Relaxed structures from a DFT study of interstitial Zn in Si2ON2 (Cmc21)

They can include metastable forms and reference structures, such as a clean host or a free molecule. Learned potentials proposed many of the starting structures, and made any amorphous part.

A periodic cell (N32O16Si32Zn, charge -3, atomic moments summing to 0.4 μB), relaxed in r2SCAN:
81
Lattice="8.8846 -5.5009 0 -8.8846 -5.5009 0 0 -5.5009 -9.712" pbc="T T T"
Si -2.791 -12.899 -9.674
Si 2.843 -12.878 -9.696
Si -7.306 -10.185 -9.7
Si 7.34 -10.212 -9.681
Si -2.867 -7.477 -9.677
Si 2.916 -7.455 -9.694
Si -1.118 -10.149 -9.613
Si 1.144 -10.081 -9.644
O 4.438 -12.668 -9.43
O -4.39 -12.643 -9.448
O 0.019 -15.374 -9.341
N 2.496 -14.425 -8.969
N 1.901 -11.667 -8.974
N 2.461 -8.935 -8.968
N -2.446 -14.435 -8.933
N -1.857 -11.697 -8.922
N 6.819 -11.654 -8.88
N -6.817 -11.648 -8.926
N -2.374 -8.951 -8.94
O 0.034 -10.007 -8.246
Si -1.487 -11.82 -7.259
Si 1.546 -11.78 -7.31
Si -2.773 -9.11 -7.287
Si 2.861 -9.073 -7.321
Si -5.965 -9.038 -7.305
Si 6.04 -9.05 -7.265
Si -1.575 -6.311 -7.258
Si 1.624 -6.296 -7.278
O -4.384 -9.351 -7.092
O 4.454 -9.333 -7.067
O 0.029 -6.546 -7.09
O 0.043 -12.273 -6.864
N -2.453 -13.069 -6.484
N 2.55 -13.036 -6.55
N -6.868 -10.293 -6.518
N 2.053 -10.333 -6.501
N 6.918 -10.32 -6.483
N -2.379 -7.611 -6.49
N 2.477 -7.57 -6.513
N -1.984 -10.373 -6.442
Si 1.652 -10.182 -4.862
Si -5.918 -7.408 -4.889
Si -1.549 -10.243 -4.795
Si -2.751 -7.454 -4.831
Si 2.861 -7.404 -4.849
Si 6.036 -7.411 -4.807
Si -1.563 -4.655 -4.819
Si 1.612 -4.632 -4.849
O -4.332 -7.192 -4.658
O 0.055 -9.978 -4.632
O 4.439 -7.135 -4.638
O 0.025 -4.332 -4.645
N 2.235 -11.594 -4.094
N -6.354 -8.891 -4.096
N 2.459 -8.883 -4.077
N 6.388 -8.936 -4.057
N -1.905 -6.172 -4.073
N 1.981 -6.139 -4.092
N -2.031 -11.667 -3.99
N -2.372 -8.927 -4.046
O 0.121 -12.296 -2.909
Si -7.246 -6.342 -2.497
Si -2.805 -9.079 -2.393
Si 2.85 -9.064 -2.414
Si -1.538 -6.293 -2.379
Si 1.595 -6.271 -2.4
Si -2.869 -3.622 -2.367
Si 2.891 -3.589 -2.402
Si 7.483 -6.395 -2.303
O 4.413 -9.454 -2.187
O -4.395 -9.392 -2.205
O 0.033 -6.699 -2.249
N 1.878 -10.314 -1.682
N 6.325 -7.582 -1.659
N -6.308 -7.537 -1.675
N 2.516 -7.547 -1.669
N 1.944 -4.784 -1.663
N -1.862 -10.31 -1.645
N -2.453 -7.563 -1.645
N -1.919 -4.822 -1.629
Zn -0.017 -2.216 -0.501

A periodic cell (N32O16Si32Zn, charge -3, atomic moments summing to 0.4 μB), relaxed in r2SCAN:
81
Lattice="8.8846 -5.5009 0 -8.8846 -5.5009 0 0 -5.5009 -9.712" pbc="T T T"
Si 3.27 -12.968 -9.67
O -0.048 -15.446 -9.507
O -4.467 -12.685 -9.518
O -0.026 -9.935 -9.507
N 2.486 -14.463 -9.041
N -6.94 -11.672 -9.015
N -2.004 -11.663 -8.983
N 2.037 -11.71 -9.008
N 6.802 -11.737 -8.983
N -2.567 -8.937 -8.997
N 2.37 -8.89 -8.988
N -2.458 -14.411 -8.941
Zn 4.378 -10.774 -8.814
O -4.718 -7.592 -8.104
Si -5.801 -8.927 -7.409
Si -1.544 -11.796 -7.329
Si 1.634 -11.832 -7.335
Si 3.059 -9.174 -7.342
Si -2.928 -9.079 -7.32
Si -1.593 -6.363 -7.338
Si 1.609 -6.299 -7.326
O 0.034 -12.057 -7.186
Si 5.973 -9.082 -7.249
O 0.002 -6.601 -7.14
O -4.397 -9.641 -6.853
N 6.915 -10.357 -6.555
N -6.872 -10.287 -6.608
N -1.906 -10.297 -6.568
N 2.483 -7.59 -6.6
N -2.364 -13.067 -6.545
N 2.334 -13.13 -6.47
N 2.021 -10.34 -6.544
O 4.509 -9.008 -6.49
N -2.435 -7.613 -6.518
Si 1.619 -4.678 -4.956
Si -1.551 -10.169 -4.899
Si 1.612 -10.158 -4.899
Si -6.057 -7.438 -4.878
Si -2.867 -7.437 -4.883
Si 2.909 -7.42 -4.944
Si 6.037 -7.415 -4.906
Si -1.558 -4.689 -4.898
O 0.025 -9.844 -4.654
O -4.455 -7.135 -4.678
O 0.022 -4.398 -4.682
O 4.476 -7.042 -4.629
N 1.985 -6.178 -4.151
N -1.929 -11.67 -4.126
N 1.956 -11.666 -4.111
N -6.408 -8.936 -4.108
N -2.472 -8.934 -4.108
N 2.505 -8.907 -4.137
N 6.437 -8.925 -4.141
N -1.961 -6.185 -4.113
Si 2.882 -9.051 -2.458
Si -7.331 -6.298 -2.455
Si 1.644 -6.35 -2.459
Si -2.872 -3.58 -2.479
Si 2.84 -3.569 -2.451
Si -2.868 -9.075 -2.447
Si -1.542 -6.327 -2.448
Si 7.273 -6.346 -2.439
O 4.449 -9.502 -2.316
O -0.021 -12.136 -2.207
O -4.453 -9.339 -2.222
O 0.037 -6.658 -2.248
N -1.986 -10.33 -1.685
N 1.914 -10.29 -1.721
N -6.413 -7.552 -1.713
N -2.47 -7.573 -1.684
N 6.34 -7.58 -1.727
N 2.598 -7.547 -1.702
N -1.94 -4.819 -1.71
N 1.936 -4.815 -1.706
Si 5.613 -7.442 -0.073
Si -2.872 -7.43 -0.011
Si -7.33 -4.657 -0.033
Si 1.565 -4.717 -0.021
Si 7.254 -4.732 -0.001
Si -1.622 -4.645 -0.023
Si 2.813 -1.932 -0.03

A periodic cell (N32O16Si32Zn, charge -4), relaxed in r2SCAN:
81
Lattice="8.8846 -5.5009 0 -8.8846 -5.5009 0 0 -5.5009 -9.712" pbc="T T T"
Si -2.805 -12.897 -9.687
Si 2.901 -12.882 -9.696
Si -2.771 -7.467 -9.706
Si -1.106 -10.187 -9.629
Si 1.212 -10.135 -9.62
O -4.406 -12.652 -9.479
O 4.515 -12.706 -9.471
O 0.031 -15.39 -9.416
N 1.972 -11.663 -8.978
N -2.434 -14.421 -8.934
N 2.494 -14.393 -8.948
N -1.867 -11.693 -8.925
N 6.904 -11.651 -8.9
N -6.81 -11.622 -8.907
N -2.306 -8.956 -8.928
N 2.442 -8.914 -8.941
O 0.188 -10.21 -8.147
Si -1.52 -11.816 -7.251
Si 1.413 -11.661 -7.343
Si -2.795 -9.076 -7.294
Si 2.861 -9.054 -7.289
Si -6.006 -8.967 -7.278
Si 6.038 -9.048 -7.274
Si -1.547 -6.301 -7.257
Si 1.649 -6.266 -7.262
O -4.407 -9.276 -7.101
O 4.457 -9.346 -7.09
O 0.053 -6.551 -7.048
O -0.017 -12.316 -6.832
N -2.493 -13.059 -6.5
N 2.46 -12.978 -6.545
N -6.852 -10.269 -6.5
N -2.008 -10.347 -6.461
N 6.919 -10.311 -6.493
N -2.408 -7.576 -6.489
N 2.523 -7.534 -6.492
N 2.066 -10.303 -6.444
Si -6.057 -7.347 -4.868
Si -1.561 -10.173 -4.816
Si 1.614 -10.145 -4.814
Si -2.864 -7.422 -4.832
Si 2.917 -7.398 -4.819
Si 6.088 -7.395 -4.807
Si -1.564 -4.669 -4.826
Si 1.629 -4.634 -4.833
O 0.02 -9.775 -4.665
O -4.441 -7.08 -4.666
O 0.029 -4.45 -4.674
O 4.495 -7.091 -4.589
N -1.893 -11.657 -4.063
N 1.96 -11.621 -4.058
N -6.366 -8.879 -4.093
N -2.489 -8.92 -4.065
N 2.522 -8.887 -4.057
N 6.425 -8.926 -4.073
N -1.96 -6.173 -4.072
N 2.03 -6.133 -4.073
O 0.045 -2.127 -2.996
Si -7.667 -6.428 -2.454
Si -2.842 -9.105 -2.381
Si 2.901 -9.079 -2.382
Si 7.745 -6.451 -2.449
Si -1.539 -6.309 -2.396
Si 1.616 -6.273 -2.392
Si -2.773 -3.573 -2.369
Si 2.832 -3.528 -2.388
O 0.042 -6.701 -2.278
O -4.449 -9.319 -2.161
O 4.504 -9.335 -2.166
N -1.922 -10.341 -1.657
N 1.971 -10.306 -1.66
N 6.522 -7.556 -1.654
N -6.432 -7.511 -1.659
N 2.547 -7.53 -1.661
N -2.444 -7.571 -1.647
N -1.879 -4.827 -1.632
N 1.919 -4.771 -1.649
Zn 0.054 -2.347 -0.5
Si -7.268 -4.657 -0.013
Si 7.337 -4.683 -0.011
Si 2.879 -1.927 -0.001

A periodic cell (N32O16Si32Zn, charge -4), relaxed in r2SCAN:
81
Lattice="8.8846 -5.5009 0 -8.8846 -5.5009 0 0 -5.5009 -9.712" pbc="T T T"
Si 2.92 -12.991 -9.692
Si -7.222 -10.181 -9.71
Si 1.662 -10.198 -9.711
Si -1.516 -10.098 -9.702
Si -3.101 -12.794 -9.605
O 4.477 -12.497 -9.596
O 0.062 -15.327 -9.522
O 0.089 -9.817 -9.495
N -2.491 -14.386 -8.973
N -6.941 -11.718 -8.957
N 1.967 -11.728 -8.977
N -1.921 -11.596 -8.963
N 6.968 -11.622 -8.964
N -6.216 -9.014 -8.98
N 2.645 -8.955 -8.991
N -2.424 -8.846 -8.987
Zn -4.464 -11.569 -7.8
Si 1.64 -11.875 -7.286
Si -1.569 -11.689 -7.285
Si 2.929 -9.066 -7.3
Si -3.195 -8.956 -7.339
Si 6.031 -8.977 -7.308
Si -1.585 -6.281 -7.274
Si 1.583 -6.272 -7.272
Si -5.464 -9.233 -7.209
O 0.014 -11.994 -7.045
O -0.003 -6.604 -7.047
O 4.49 -9.373 -6.929
N 2.566 -13.101 -6.624
N 2.016 -10.327 -6.572
N -2.394 -13.01 -6.501
N -6.919 -10.295 -6.523
N -2.066 -10.197 -6.545
N 6.96 -10.244 -6.541
N 2.445 -7.592 -6.525
N -2.52 -7.477 -6.51
O -4.696 -9.042 -5.609
Si -5.741 -7.694 -5.005
Si 1.621 -10.28 -4.893
Si -1.599 -10.086 -4.9
Si 2.846 -7.467 -4.863
Si 6.037 -7.383 -4.863
Si -1.564 -4.65 -4.864
Si 1.591 -4.679 -4.874
Si -2.886 -7.373 -4.84
O 0.021 -9.925 -4.723
O 4.436 -7.168 -4.656
O 0.006 -4.398 -4.617
O -4.393 -6.913 -4.409
N 2.014 -11.773 -4.17
N -2.031 -11.583 -4.112
N 2.482 -8.977 -4.108
N 6.448 -8.874 -4.098
N 1.972 -6.211 -4.098
N -1.931 -6.129 -4.075
N -6.543 -8.922 -4.02
N -2.368 -8.823 -4.042
Si -7.298 -6.383 -2.521
Si 7.286 -6.243 -2.462
Si 2.887 -9.133 -2.441
Si -2.831 -8.964 -2.395
Si 1.627 -6.358 -2.422
Si -1.551 -6.306 -2.396
Si 2.826 -3.565 -2.424
Si -2.819 -3.539 -2.431
O -0.029 -12.044 -2.306
O 4.487 -9.363 -2.24
O -4.436 -9.262 -2.248
O 0.043 -6.598 -2.2
N 2.003 -10.392 -1.694
N -1.977 -10.277 -1.659
N 2.495 -7.635 -1.671
N 6.421 -7.516 -1.702
N -1.885 -4.76 -1.673
N -6.632 -7.678 -1.627
N -2.367 -7.55 -1.582
N 2.065 -4.897 -1.648
O -4.517 -6.759 -0.686
Si 2.958 -1.882 -0.058
Si 7.347 -4.602 -0.005
Si -2.828 -1.867 -0.019

A periodic cell (N32O16Si32Zn, charge -3, atomic moments summing to 0.4 μB), relaxed in r2SCAN:
81
Lattice="8.8846 -5.5009 0 -8.8846 -5.5009 0 0 -5.5009 -9.712" pbc="T T T"
Si 2.907 -12.968 -9.7
Si -2.908 -12.85 -9.698
Si -7.247 -10.16 -9.708
Si 1.644 -10.185 -9.711
Si -1.527 -10.1 -9.709
O 4.467 -12.499 -9.58
O 0.036 -15.322 -9.51
O 0.072 -9.801 -9.498
N -2.509 -14.392 -8.974
N -6.952 -11.703 -8.961
N 1.959 -11.707 -8.979
N -1.897 -11.627 -8.978
N 6.957 -11.642 -8.971
N -6.262 -8.979 -8.971
N -2.47 -8.88 -8.985
N 2.604 -8.935 -8.971
Zn -4.426 -11.509 -7.673
Si 1.623 -11.846 -7.291
Si -1.577 -11.717 -7.283
Si 2.906 -9.053 -7.282
Si -3.239 -8.994 -7.321
Si 6.03 -8.991 -7.293
Si -1.599 -6.302 -7.283
Si 1.577 -6.272 -7.272
Si -5.536 -9.119 -7.21
O 0.009 -11.977 -7.052
O 4.476 -9.348 -6.951
O -0.01 -6.571 -7.049
N 2.542 -13.069 -6.609
N 2.011 -10.32 -6.565
N 6.934 -10.271 -6.553
N -2.333 -13.059 -6.482
N -6.851 -10.3 -6.537
N -2.092 -10.232 -6.549
N 2.398 -7.597 -6.505
N -2.536 -7.506 -6.533
O -4.672 -8.975 -5.647
Si -5.75 -7.631 -4.985
Si 1.614 -10.26 -4.891
Si -1.602 -10.108 -4.907
Si 2.849 -7.46 -4.861
Si -2.889 -7.384 -4.86
Si 6.053 -7.406 -4.86
Si -1.548 -4.658 -4.886
Si 1.62 -4.665 -4.886
O 0.013 -9.924 -4.726
O 4.449 -7.177 -4.689
O 0.027 -4.39 -4.678
O -4.379 -6.881 -4.403
N 2.018 -11.751 -4.166
N -2.02 -11.602 -4.108
N 2.479 -8.964 -4.103
N 6.451 -8.901 -4.097
N -2.382 -8.842 -4.065
N 2.002 -6.184 -4.096
N -1.898 -6.148 -4.107
N -6.518 -8.904 -4.033
Si -7.304 -6.354 -2.523
Si 7.288 -6.265 -2.458
Si 2.887 -9.118 -2.439
Si -2.827 -8.993 -2.428
Si -1.516 -6.297 -2.439
Si 1.646 -6.335 -2.427
Si -2.826 -3.556 -2.435
Si 2.844 -3.554 -2.436
O -0.024 -12.059 -2.286
O -4.426 -9.26 -2.251
O 4.481 -9.385 -2.228
O 0.064 -6.588 -2.204
N 1.99 -10.369 -1.687
N -1.977 -10.287 -1.665
N -6.578 -7.635 -1.656
N 2.509 -7.613 -1.677
N 6.415 -7.535 -1.699
N -1.889 -4.78 -1.681
N -2.349 -7.552 -1.635
N 2.059 -4.863 -1.648
O -4.469 -6.98 -0.373
Si 2.864 -1.907 -0.057
Si 7.333 -4.631 -0.008
Si -2.847 -1.89 -0.018

A periodic cell (N32O16Si32Zn, charge -1, atomic moments summing to 0.5 μB), relaxed in r2SCAN:
81
Lattice="8.8846 -5.5009 0 -8.8846 -5.5009 0 0 -5.5009 -9.712" pbc="T T T"
Si -7.252 -10.13 -9.703
Si -1.587 -10.124 -9.702
Si -2.856 -7.415 -9.71
O -4.421 -12.66 -9.565
O 0.042 -15.356 -9.482
O 4.462 -12.512 -9.537
O 0.004 -9.851 -9.483
N -2.444 -14.424 -8.967
N -6.884 -11.671 -8.966
N -1.96 -11.664 -8.966
N 1.954 -11.679 -8.971
N 6.968 -11.672 -8.969
N 2.492 -8.929 -8.967
N 2.559 -14.415 -8.947
N -2.512 -8.906 -8.945
Zn -4.419 -11.121 -8.004
Si -1.562 -11.77 -7.28
Si 1.604 -11.838 -7.291
Si 2.878 -9.068 -7.296
Si 6.052 -9.063 -7.295
Si -1.562 -6.331 -7.29
Si 1.604 -6.274 -7.281
Si -5.684 -9.076 -7.214
Si -3.157 -9.069 -7.212
O 0.011 -12.1 -7.055
O 4.465 -9.36 -7.088
O 0.03 -6.598 -7.059
N -2.466 -13.051 -6.541
N 2.547 -13.037 -6.546
N -6.857 -10.283 -6.546
N -1.984 -10.277 -6.546
N 1.969 -10.307 -6.546
N 6.962 -10.3 -6.544
N 2.504 -7.557 -6.541
N -2.504 -7.531 -6.543
O -4.422 -9.136 -6.018
Si 1.584 -10.17 -4.877
Si -1.58 -10.134 -4.888
Si -5.944 -7.408 -4.882
Si -2.891 -7.4 -4.877
Si 2.881 -7.412 -4.867
Si 6.042 -7.406 -4.866
Si -1.537 -4.661 -4.876
Si 1.625 -4.636 -4.888
O 0.008 -9.854 -4.655
O 0.039 -4.344 -4.656
O 4.461 -7.121 -4.628
O -4.419 -6.958 -4.493
N 1.963 -11.669 -4.12
N -1.951 -11.648 -4.111
N -6.396 -8.888 -4.091
N -2.438 -8.882 -4.091
N 2.492 -8.916 -4.112
N 6.438 -8.909 -4.112
N -1.916 -6.16 -4.119
N 1.986 -6.154 -4.113
Si -7.299 -6.305 -2.457
Si -1.542 -6.298 -2.454
Si -2.836 -9.055 -2.448
Si 2.885 -9.063 -2.443
Si 1.608 -6.309 -2.444
Si 7.319 -6.306 -2.444
Si -2.842 -3.557 -2.442
Si 2.883 -3.559 -2.449
O 0.01 -12.12 -2.21
O -4.418 -9.35 -2.197
O 4.464 -9.38 -2.225
O 0.031 -6.614 -2.202
N -1.931 -10.302 -1.677
N 1.979 -10.311 -1.678
N -6.406 -7.563 -1.689
N -2.436 -7.556 -1.689
N 2.51 -7.56 -1.683
N 6.415 -7.554 -1.682
N -1.936 -4.803 -1.676
N 1.98 -4.808 -1.677
Si -2.801 -7.442 -0.038
Si 2.897 -7.42 0.001
Si 1.575 -4.68 -0.011
Si 7.354 -4.676 -0.01
Si 2.844 -1.946 -0.038

A periodic cell (N64O32Si64Zn, charge +2), relaxed in r2SCAN:
161
Lattice="-8.8846 0 9.712 8.8846 0 9.712 -8.8846 11.0019 0" pbc="T T T"
N -6.396 7.578 0.761
Si -2.894 1.911 2.444
Si -6.02 7.426 2.432
Si -10.448 10.178 2.443
Si -7.321 10.178 2.443
Si -1.584 4.657 2.465
O -4.448 7.083 2.682
O -8.885 9.853 2.714
N -1.938 0.694 3.182
N 1.939 0.693 3.182
N -2.534 3.437 3.18
N -6.947 6.184 3.189
N -6.378 8.944 3.179
Si -1.571 0.831 4.864
Si 1.571 0.83 4.864
Si -6.031 3.574 4.851
Si -2.895 3.582 4.871
Si -7.319 6.338 4.857
Si -1.575 6.331 4.854
Si -11.758 9.085 4.857
Si -6.011 9.084 4.857
O 0 1.165 5.103
O -4.464 3.919 5.116
O -8.884 6.67 5.125
O -4.44 9.406 5.106
N -6.385 2.062 5.604
N -2.511 2.07 5.609
N 2.511 2.07 5.609
N -6.989 4.803 5.617
N -1.948 4.82 5.601
N -6.378 7.566 5.609
N -2.501 7.565 5.607
N -10.824 10.319 5.612
N -6.945 10.319 5.612
Si -6.003 1.901 7.264
Si -2.864 1.921 7.288
Si 2.864 1.921 7.288
Si -7.292 4.675 7.287
Si -1.571 4.672 7.278
Si 1.571 4.672 7.278
Si -11.771 7.434 7.276
Si -5.998 7.434 7.277
Si -2.865 7.42 7.285
Si -10.455 10.17 7.287
Si -7.314 10.17 7.288
Si -1.57 10.164 7.275
O -4.44 1.598 7.541
O 4.44 1.598 7.541
O 0 4.337 7.514
O -4.437 7.088 7.535
O -8.885 9.834 7.537
O -8.885 4.301 7.733
N -6.947 0.682 8.033
N -1.939 0.681 8.039
N 1.939 0.681 8.039
N -6.392 3.414 8.042
N -2.507 3.438 8.039
N 2.506 3.438 8.039
N -10.83 6.182 8.033
N -6.939 6.182 8.033
N -1.936 6.181 8.035
N 1.936 6.181 8.035
N -11.397 8.933 8.044
N -6.372 8.933 8.044
N -2.494 8.933 8.038
Si -7.292 0.842 9.696
Si -1.572 0.82 9.714
Si 1.573 0.82 9.714
Si 7.292 0.842 9.695
Si -5.958 3.556 9.694
Si -2.851 3.588 9.716
Si 2.85 3.588 9.716
Si 5.958 3.556 9.694
Si -1.566 6.338 9.708
Si 1.566 6.337 9.708
Si -10.457 6.365 9.692
Si -7.313 6.365 9.692
Si -14.929 9.085 9.713
Si -11.787 9.084 9.712
Si -5.982 9.083 9.713
Si -2.84 9.085 9.714
Zn -8.888 3.624 9.826
O -8.885 1.454 9.887
O 0 1.136 9.971
O -4.434 3.962 9.98
O 4.433 3.962 9.98
O -8.885 6.67 9.952
O 0 6.671 9.954
O -13.357 9.42 9.973
O -4.412 9.419 9.973
N -10.667 4.723 10.405
N -7.103 4.722 10.405
N -6.365 2.071 10.469
N -2.505 2.07 10.46
N 2.505 2.07 10.46
N 6.366 2.071 10.469
N -1.932 4.828 10.467
N 1.932 4.828 10.467
N -11.417 7.543 10.463
N -6.352 7.543 10.463
N -2.488 7.578 10.472
N -15.902 10.333 10.457
N -10.841 10.308 10.465
N -6.928 10.308 10.465
N -1.867 10.334 10.457
Si -2.853 1.92 12.138
Si 2.853 1.92 12.138
Si -1.566 4.677 12.141
Si 1.566 4.677 12.141
Si -11.77 7.426 12.147
Si -6 7.425 12.147
Si -2.864 7.426 12.144
Si -10.455 10.167 12.135
Si -7.314 10.167 12.135
Si -5.99 1.91 12.156
Si -7.301 4.657 12.177
O -8.885 4.266 12.341
O -4.426 1.587 12.386
O 4.427 1.586 12.386
O 0 4.346 12.395
O -4.436 7.084 12.394
O -8.885 9.83 12.373
N -1.929 0.678 12.89
N 1.93 0.678 12.89
N -6.351 3.436 12.892
N -2.494 3.433 12.892
N 2.495 3.433 12.892
N -10.82 6.174 12.874
N -6.949 6.173 12.874
N -1.937 6.185 12.901
N -11.386 8.928 12.891
N -6.383 8.928 12.892
N -2.507 8.944 12.891
Si -1.565 0.821 14.563
Si 1.565 0.821 14.563
Si -5.99 3.582 14.583
Si -2.854 3.574 14.563
Si -7.309 6.331 14.566
Si -1.564 6.338 14.569
Si -11.756 9.078 14.566
Si -6.013 9.078 14.567
O 0 1.157 14.828
O -4.42 3.919 14.827
O -8.884 6.647 14.786
O -4.444 9.407 14.818
N -2.499 2.062 15.316
N -6.937 4.819 15.313
N -1.896 4.804 15.329
N -6.383 7.565 15.32
N -2.506 7.567 15.321
N -10.824 10.316 15.319
N -6.945 10.315 15.319
Si -2.881 1.902 16.976
Si -1.592 4.675 16.999
Si -6.02 7.42 16.997
Si -7.315 10.164 16.988
O -4.448 7.088 17.247
O -8.885 9.857 17.253
N -1.938 0.682 17.744
N -2.493 3.414 17.754
N -6.39 8.933 17.75

A periodic cell (N64O32Si64Zn), relaxed in r2SCAN:
161
Lattice="-8.8846 0 9.712 8.8846 0 9.712 -8.8846 11.0019 0" pbc="T T T"
N -6.368 7.558 0.745
Si -2.869 1.916 2.429
Si -1.591 4.691 2.438
Si -6.009 7.42 2.42
Si -7.307 10.161 2.42
O -8.885 9.826 2.635
O -4.436 7.101 2.666
N -1.937 0.675 3.178
N 1.937 0.675 3.178
N -2.481 3.424 3.186
N -6.944 6.184 3.165
N -6.386 8.923 3.183
Si -1.57 0.822 4.85
Si -5.994 3.579 4.841
Si -7.306 6.335 4.838
Si 1.569 0.822 4.85
Si -2.852 3.572 4.857
Si -1.57 6.337 4.866
Si -11.754 9.081 4.851
Si -6.016 9.081 4.852
O 0 1.15 5.103
O -4.423 3.893 5.089
O -8.885 6.64 5.079
O -4.445 9.409 5.102
N -6.385 2.075 5.607
N -2.494 2.061 5.608
N 2.493 2.061 5.608
N -6.885 4.841 5.584
N -1.933 4.819 5.609
N -6.388 7.575 5.606
N -2.502 7.575 5.613
N -10.825 10.318 5.606
N -6.945 10.318 5.607
Si -7.289 4.691 7.24
Si -6.013 1.928 7.28
Si -2.869 1.919 7.28
Si 2.869 1.919 7.28
O -8.885 4.404 7.312
Si -1.57 4.673 7.283
Si 1.57 4.673 7.283
Si -11.75 7.426 7.278
Si -6.02 7.426 7.278
Si -2.875 7.425 7.284
Si -10.455 10.175 7.277
Si -7.315 10.175 7.278
Si -1.572 10.175 7.284
O -4.442 1.592 7.527
O 4.442 1.592 7.526
O 0 4.349 7.536
O -4.448 7.1 7.528
O -8.885 9.852 7.524
N -6.952 0.69 8.039
N -1.943 0.679 8.036
N 1.942 0.679 8.036
N -2.491 3.427 8.033
N 2.491 3.427 8.033
N -6.357 3.459 8.017
N -10.825 6.184 8.036
N -6.945 6.184 8.037
N -1.944 6.184 8.034
N 1.944 6.184 8.034
N -11.37 8.931 8.034
N -6.399 8.931 8.034
N -2.511 8.938 8.035
Zn -8.886 3.305 9.597
Si -7.293 0.785 9.723
Si -1.567 0.828 9.708
Si 1.567 0.829 9.708
Si 7.293 0.785 9.722
Si -5.995 3.576 9.706
Si -2.853 3.57 9.706
Si 2.853 3.57 9.707
Si -10.471 6.328 9.713
Si -7.298 6.328 9.713
Si -1.572 6.329 9.707
Si 1.571 6.329 9.708
Si -14.866 9.065 9.707
Si -11.725 9.081 9.707
Si -6.044 9.082 9.707
Si -2.904 9.065 9.707
O 0 1.17 9.947
O -4.423 3.878 9.95
O 4.423 3.878 9.95
O -13.296 9.385 9.943
O -4.474 9.386 9.943
O -8.885 6.586 9.962
O 0 6.662 9.954
O -8.885 0.831 10.072
N -6.374 2.055 10.461
N -2.493 2.062 10.464
N 2.493 2.062 10.464
N 6.374 2.055 10.46
N -1.93 4.813 10.455
N 1.93 4.813 10.456
N -10.932 4.86 10.5
N -6.837 4.86 10.501
N -11.353 7.585 10.474
N -6.417 7.586 10.474
N -2.517 7.558 10.456
N -15.744 10.304 10.482
N -10.809 10.322 10.464
N -6.961 10.322 10.465
N -2.025 10.304 10.482
Si -6.016 1.916 12.142
Si -2.87 1.922 12.135
Si 2.87 1.922 12.135
Si -1.571 4.671 12.131
Si 1.57 4.671 12.131
Si -11.749 7.431 12.142
Si -6.021 7.432 12.142
Si -2.876 7.42 12.132
Si -10.454 10.178 12.141
Si -7.316 10.178 12.141
Si -1.578 10.162 12.131
Si -7.294 4.691 12.151
O -4.442 1.599 12.389
O 4.442 1.599 12.388
O 0 4.343 12.386
O -8.885 4.396 12.351
O -4.449 7.101 12.378
O -8.885 9.85 12.397
N -1.942 0.686 12.893
N 1.942 0.686 12.893
N -6.404 3.424 12.898
N -2.506 3.435 12.884
N 2.506 3.435 12.884
N -10.83 6.194 12.91
N -6.939 6.194 12.91
N -1.942 6.184 12.876
N -11.385 8.942 12.896
N -6.385 8.942 12.896
N -2.499 8.923 12.894
Si -1.58 6.336 14.549
Si -1.572 0.834 14.566
Si 1.572 0.834 14.566
Si -6.033 3.572 14.569
Si -2.891 3.579 14.552
Si -7.314 6.337 14.578
Si -11.757 9.085 14.569
Si -6.012 9.085 14.569
O 0 1.159 14.811
O -4.462 3.893 14.801
O -8.885 6.666 14.827
O -4.44 9.41 14.814
N -2.5 2.076 15.318
N -6.952 4.819 15.322
N -2.001 4.842 15.295
N -6.383 7.575 15.325
N -2.497 7.575 15.318
N -10.829 10.326 15.323
N -6.94 10.326 15.324
Si -2.872 1.928 16.991
Si -1.597 4.691 16.951
Si -6.01 7.426 16.996
Si -7.313 10.174 16.997
O -4.437 7.1 17.24
O -8.885 9.839 17.235
N -2.529 3.459 17.728
N -6.374 8.938 17.748
N -1.933 0.691 17.75
Si -2.89 3.575 19.417
